Relaxed structures: Ba2Ag

Films of Ba2Ag with (10-10) faces were cut to different thicknesses. Each has the bulk's composition, and bare surfaces. The in-plane lattice was held at the bulk's, and all atoms relaxed.

Ba2Ag (P-3m1), relaxed in r2SCAN+SOC:
{"group": "P-3m1", "cell": {"a": 4.829, "c": 7.817}, "sites": [["Ag", "1a", 0, 0, 0], ["Ba", "2d", "1/3", "2/3", 0.2365]]}

The (10-10) surface of Ba2Ag (P-3m1), 4.1 Å film, relaxed in r2SCAN:
3
Lattice="4.8311 0 0 0 7.824 0 0 0 15.7313" pbc="T T F"
Ba 0 1.933 6.863
Ag 2.416 0 7.866
Ba 0 5.891 8.868

The (10-10) surface of Ba2Ag (P-3m1), 4.1 Å film, relaxed in PBEsol:
3
Lattice="4.7339 0 0 0 7.5202 0 0 0 15.7313" pbc="T T F"
Ba 0 1.857 6.828
Ag 2.367 0 7.866
Ba 0 5.663 8.903

The (10-10) surface of Ba2Ag (P-3m1), 4.1 Å film, relaxed in r2SCAN+SOC:
3
Lattice="4.8296 0 0 0 7.8177 0 0 0 15.7313" pbc="T T F"
Ba 0 1.931 6.867
Ag 2.415 0 7.866
Ba 0 5.887 8.864

The (10-10) surface of Ba2Ag (P-3m1), 8.2 Å film, relaxed in r2SCAN:
6
Lattice="4.8311 0 0 0 7.824 0 0 0 19.8283" pbc="T T F"
Ba 0 1.919 6.654
Ag 2.416 0.052 7.851
Ba 0 5.966 9.221
Ba 2.416 1.858 10.607
Ag 0 7.772 11.978
Ba 2.416 5.905 13.174

The (10-10) surface of Ba2Ag (P-3m1), 8.2 Å film, relaxed in PBEsol:
6
Lattice="4.7339 0 0 0 7.5202 0 0 0 19.8283" pbc="T T F"
Ba 0 1.862 6.715
Ag 2.367 0.001 7.845
Ba 0 5.737 9.29
Ba 2.367 1.783 10.538
Ag 0 7.519 11.984
Ba 2.367 5.659 13.114

The (10-10) surface of Ba2Ag (P-3m1), 8.2 Å film, relaxed in r2SCAN+SOC:
6
Lattice="4.8296 0 0 0 7.8177 0 0 0 19.8283" pbc="T T F"
Ba 0 1.921 6.656
Ag 2.415 0.054 7.851
Ba 0 5.962 9.22
Ba 2.415 1.856 10.609
Ag 0 7.764 11.978
Ba 2.415 5.897 13.172

The (10-10) surface of Ba2Ag (P-3m1), 12.3 Å film, relaxed in r2SCAN:
9
Lattice="4.8311 0 0 0 7.824 0 0 0 23.9252" pbc="T T F"
Ba 0 1.864 6.612
Ag 2.416 7.788 7.786
Ba 0 5.927 9.213
Ba 2.416 1.815 10.525
Ag 0 0 11.963
Ba 2.416 6.009 13.4
Ba 0 1.897 14.712
Ag 2.416 0.036 16.139
Ba 0 5.96 17.314

The (10-10) surface of Ba2Ag (P-3m1), 12.3 Å film, relaxed in PBEsol:
9
Lattice="4.7339 0 0 0 7.5202 0 0 0 23.9252" pbc="T T F"
Ba 0 1.823 6.728
Ag 2.367 7.464 7.84
Ba 0 5.697 9.281
Ba 2.367 1.76 10.532
Ag 0 0 11.963
Ba 2.367 5.76 13.393
Ba 0 1.823 14.644
Ag 2.367 0.056 16.085
Ba 0 5.697 17.198

The (10-10) surface of Ba2Ag (P-3m1), 12.3 Å film, relaxed in r2SCAN+SOC:
9
Lattice="4.8296 0 0 0 7.8177 0 0 0 23.9252" pbc="T T F"
Ba 0 1.931 6.617
Ag 2.415 0.039 7.791
Ba 0 5.979 9.183
Ba 2.415 1.852 10.554
Ag 0 0 11.963
Ba 2.415 5.966 13.371
Ba 0 1.839 14.743
Ag 2.415 7.779 16.134
Ba 0 5.887 17.308

The (10-10) surface of Ba2Ag (P-3m1), 16.4 Å film, relaxed in r2SCAN:
12
Lattice="4.8311 0 0 0 7.824 0 0 0 28.0222" pbc="T T F"
Ba 0 1.93 6.577
Ag 2.416 0.041 7.754
Ba 0 5.98 9.135
Ba 2.416 1.849 10.515
Ag 0 7.811 11.919
Ba 2.416 5.979 13.322
Ba 0 1.845 14.7
Ag 2.416 0.013 16.104
Ba 0 5.975 17.507
Ba 2.416 1.844 18.887
Ag 0 7.783 20.268
Ba 2.416 5.894 21.445

The (10-10) surface of Ba2Ag (P-3m1), 16.4 Å film, relaxed in PBEsol:
12
Lattice="4.7339 0 0 0 7.5202 0 0 0 28.0222" pbc="T T F"
Ba 0 1.898 6.736
Ag 2.367 0.029 7.856
Ba 0 5.752 9.254
Ba 2.367 1.794 10.574
Ag 0 7.519 11.976
Ba 2.367 5.72 13.335
Ba 0 1.8 14.687
Ag 2.367 0.002 16.046
Ba 0 5.726 17.448
Ba 2.367 1.768 18.768
Ag 0 7.491 20.166
Ba 2.367 5.622 21.286

The (10-10) surface of Ba2Ag (P-3m1), 16.4 Å film, relaxed in r2SCAN+SOC:
12
Lattice="4.8296 0 0 0 7.8177 0 0 0 28.0222" pbc="T T F"
Ba 0 1.926 6.58
Ag 2.415 0.04 7.758
Ba 0 5.972 9.137
Ba 2.415 1.849 10.517
Ag 0 7.804 11.919
Ba 2.415 5.973 13.321
Ba 0 1.845 14.701
Ag 2.415 0.014 16.103
Ba 0 5.969 17.505
Ba 2.415 1.846 18.886
Ag 0 7.778 20.264
Ba 2.415 5.892 21.442
